Relaxed structures: WMoTe4

Shear strain was applied to WMoTe4 between [100] and [010]. The strain is the decrease of the right angle between them, in hundredths of a radian. Indices refer to the conventional cell of the ordered crystal (P21/m). Only the atoms relaxed in the strained cells.

WMoTe4 (P21/m), +3% shear strain between [100] and [010], relaxed in PBE+D3(BJ) (VASP):
{"group": "P-1", "cell": {"a": 3.482, "b": 6.303, "c": 13.399, "alpha": 86.07, "beta": 89.88, "gamma": 88.28}, "sites": [["Mo", "2i", 0.2521, 0.6799, 0.5067], ["Te", "2i", 0.2417, 0.442, 0.3462], ["Te", "2i", 0.2421, 0.9026, 0.1567], ["Te", "2i", 0.255, 0.5893, 0.893], ["Te", "2i", 0.2555, 0.0551, 0.6066], ["W", "2i", 0.2513, 0.1792, 0.9915]]}

WMoTe4 (P21/m), +4.5% shear strain between [100] and [010], relaxed in PBE+D3(BJ) (VASP):
{"group": "P-1", "cell": {"a": 3.483, "b": 6.303, "c": 13.399, "alpha": 86.07, "beta": 89.82, "gamma": 87.42}, "sites": [["Mo", "2i", 0.253, 0.6799, 0.5067], ["Te", "2i", 0.2376, 0.4422, 0.3461], ["Te", "2i", 0.2382, 0.9028, 0.1566], ["Te", "2i", 0.2575, 0.5892, 0.8929], ["Te", "2i", 0.2583, 0.0551, 0.6067], ["W", "2i", 0.2519, 0.1794, 0.9914]]}
